Relaxed structures: TaNbS2Se2

Sheets with different numbers of (100) layers were taken from layered TaNbS2Se2, stacked as in the bulk. Indices refer to the conventional cell of the ordered crystal (Cm). Each sheet stands free in vacuum, and its atoms and in-plane lattice relaxed.

A sheet of TaNbS2Se2 (Cm), 1 layer, relaxed in PBE+D3(BJ) (VASP):
6
Lattice="5.8634 0 0 0 3.376 0 0 0 16.3156" pbc="T T F"
Se 0.936 1.688 6.482
S 3.858 0 6.586
Ta 5.737 0 8.155
Nb 2.96 1.688 8.155
S 3.858 0 9.723
Se 0.936 1.688 9.827

A sheet of TaNbS2Se2 (Cm), 2 layers, relaxed in PBE+D3(BJ) (VASP):
12
Lattice="5.8544 0 0 0 3.3698 0 0 0 22.3857" pbc="T T F"
Se 0.94 1.685 6.451
S 3.851 0 6.555
Ta 5.727 0 8.122
Nb 2.962 1.685 8.132
S 3.857 0 9.7
Se 0.937 1.685 9.786
Se 5.76 0 12.595
S 2.831 1.685 12.678
Nb 1.932 0 14.241
Ta 4.701 1.685 14.258
S 2.822 1.685 15.823
Se 5.767 0 15.934
